Relaxed structures: Cu2HgGeS4

Hydrostatic pressure was applied to Cu2HgGeS4. The atoms and the lattice relaxed at each pressure.

Cu2HgGeS4 (Pmn21), relaxed in PBEsol (VASP):
{"group": "Pmn2_1", "cell": {"a": 7.652, "b": 6.503, "c": 6.268}, "sites": [["Cu", "4b", 0.2491, 0.8308, 0.9985], ["Ge", "2a", 0, 0.3235, 0.9949], ["Hg", "2a", 0, 0.6528, 0.503], ["S", "2a", 0, 0.2892, 0.3538], ["S", "2a", 0, 0.6609, 0.9069], ["S", "4b", 0.2316, 0.154, 0.8596]]}

Cu2HgGeS4 (Pmn21), at 4 GPa, relaxed in HSE06 (VASP):
{"group": "Pmn2_1", "cell": {"a": 7.614, "b": 6.459, "c": 6.246}, "sites": [["Cu", "4b", 0.249, 0.8264, 0.9999], ["Ge", "2a", 0, 0.3223, 0.9951], ["Hg", "2a", 0, 0.6561, 0.5013], ["S", "2a", 0, 0.2941, 0.3482], ["S", "2a", 0, 0.6529, 0.9033], ["S", "4b", 0.2296, 0.1567, 0.8635]]}

Cu2HgGeS4 (Pmn21), at 4 GPa, relaxed in PBEsol (VASP):
{"group": "Pmn2_1", "cell": {"a": 7.538, "b": 6.387, "c": 6.19}, "sites": [["Cu", "4b", 0.2491, 0.8298, 0.9998], ["Ge", "2a", 0, 0.3238, 0.9942], ["Hg", "2a", 0, 0.6515, 0.5039], ["S", "2a", 0, 0.2872, 0.3529], ["S", "2a", 0, 0.6628, 0.9064], ["S", "4b", 0.2326, 0.1538, 0.8589]]}

Cu2HgGeS4 (Pmn21), at 4 GPa, relaxed in r2SCAN (VASP):
{"group": "Pmn2_1", "cell": {"a": 7.588, "b": 6.424, "c": 6.234}, "sites": [["Cu", "4b", 0.2492, 0.8281, 0.9995], ["Ge", "2a", 0, 0.3215, 0.9947], ["Hg", "2a", 0, 0.655, 0.505], ["S", "2a", 0, 0.2895, 0.3502], ["S", "2a", 0, 0.658, 0.9077], ["S", "4b", 0.2305, 0.154, 0.8591]]}

Cu2HgGeS4 (Pmn21), at 8 GPa, relaxed in HSE06 (VASP):
{"group": "Pmn2_1", "cell": {"a": 7.518, "b": 6.349, "c": 6.176}, "sites": [["Cu", "4b", 0.2491, 0.8259, 0.0008], ["Ge", "2a", 0, 0.3224, 0.9947], ["Hg", "2a", 0, 0.6558, 0.5024], ["S", "2a", 0, 0.292, 0.3484], ["S", "2a", 0, 0.6556, 0.9034], ["S", "4b", 0.2305, 0.1559, 0.8621]]}

Cu2HgGeS4 (Pmn21), at 8 GPa, relaxed in PBEsol (VASP):
{"group": "Pmn2_1", "cell": {"a": 7.446, "b": 6.288, "c": 6.129}, "sites": [["Cu", "4b", 0.2491, 0.8293, 0.0009], ["Ge", "2a", 0, 0.3243, 0.9936], ["Hg", "2a", 0, 0.6493, 0.5048], ["S", "2a", 0, 0.2846, 0.3517], ["S", "2a", 0, 0.6649, 0.9059], ["S", "4b", 0.2335, 0.154, 0.8584]]}

Cu2HgGeS4 (Pmn21), at 8 GPa, relaxed in r2SCAN (VASP):
{"group": "Pmn2_1", "cell": {"a": 7.49, "b": 6.322, "c": 6.17}, "sites": [["Cu", "4b", 0.2498, 0.8304, 0.9998], ["Ge", "2a", 0, 0.3237, 0.9945], ["Hg", "2a", 0, 0.6527, 0.5072], ["S", "2a", 0, 0.2872, 0.3495], ["S", "2a", 0, 0.6621, 0.9081], ["S", "4b", 0.2314, 0.1559, 0.8579]]}

Cu2HgGeS4 (Pmn21), at 12 GPa, relaxed in HSE06 (VASP):
{"group": "Pmn2_1", "cell": {"a": 7.438, "b": 6.254, "c": 6.122}, "sites": [["Cu", "4b", 0.2494, 0.8257, 0.0016], ["Ge", "2a", 0, 0.3228, 0.9943], ["Hg", "2a", 0, 0.6545, 0.5038], ["S", "2a", 0, 0.2894, 0.3478], ["S", "2a", 0, 0.6585, 0.9035], ["S", "4b", 0.2313, 0.1559, 0.861]]}

Cu2HgGeS4 (Pmn21), at 12 GPa, relaxed in PBEsol (VASP):
{"group": "Pmn2_1", "cell": {"a": 7.369, "b": 6.197, "c": 6.081}, "sites": [["Cu", "4b", 0.2494, 0.8295, 0.0023], ["Ge", "2a", 0, 0.3257, 0.9928], ["Hg", "2a", 0, 0.6455, 0.5059], ["S", "2a", 0, 0.2806, 0.3498], ["S", "2a", 0, 0.6679, 0.9052], ["S", "4b", 0.2345, 0.1553, 0.8582]]}

Cu2HgGeS4 (Pmn21), at 12 GPa, relaxed in r2SCAN (VASP):
{"group": "Pmn2_1", "cell": {"a": 7.413, "b": 6.229, "c": 6.12}, "sites": [["Cu", "4b", 0.2498, 0.1707, 0.5006], ["Ge", "2a", 0, 0.3234, 0.9938], ["Hg", "2a", 0, 0.652, 0.5089], ["S", "2a", 0, 0.2859, 0.3485], ["S", "2a", 0, 0.6639, 0.9081], ["S", "4b", 0.2323, 0.1557, 0.8571]]}
